Tetragonal Sr2MnReBi4 from first principles

The starting structure is that of SrMnBi2 (I4/mmm), with 1/2 of the Mn replaced by Re in one ordered arrangement.

How was it computed?
We optimised the atoms and lattice with plane-wave PBE in VASP, keeping the symmetry. For comparison we relaxed it with the machine-learned potential PET-OMat-S.

Computing times, on virtual CPUs of a shared server
Method | k-points | One run
PBE (VASP) | 8×8×8 | 4.3 min on 16 CPUs
PET-OMat-S | n/a | under 1 s on 1 CPU
One run is the wall time to compute the 8-atom cell from scratch, at fixed geometry with those k-points, plus any analysis of its bands, orbitals and charges, which differs between methods.

A machine-learned potential finds that this structure, once disturbed, distorts and gains at least 26 meV per atom. The formation energy's elemental references include antiferromagnetic fcc Mn. The spins were started parallel, and another order may lie lower.

What does the calculation predict?
Property | Method and value
Formation energy (eV/atom) | PET-OMat-S gives −0.069
Volume per atom (Å³) | PET-OMat-S gives 28.73

Local-orbital LDA in the program SIESTA disagrees on the volume per atom, giving 26.64 Å³.

What is known of its stability?
At 0 K, PET-OMat-S finds a vibration that is very soft or unstable.

Where are the atoms?
The crystal is tetragonal (I-4m2). Its primitive cell in POSCAR format:
Sr2MnReBi4
1.0
0 -4.5103 0
-4.5103 0 0
2.2552 -2.2552 -11.3638
Mn Sr Re Bi
1 2 1 4
Direct
0.75 0.75 0.5
0.1208 0.8792 0.7584
0.8792 0.1208 0.2416
0.25 0.25 0.5
0.4991 0.0009 0.0018
0.0009 0.4991 0.9982
0.3229 0.6771 0.3542
0.6771 0.3229 0.6458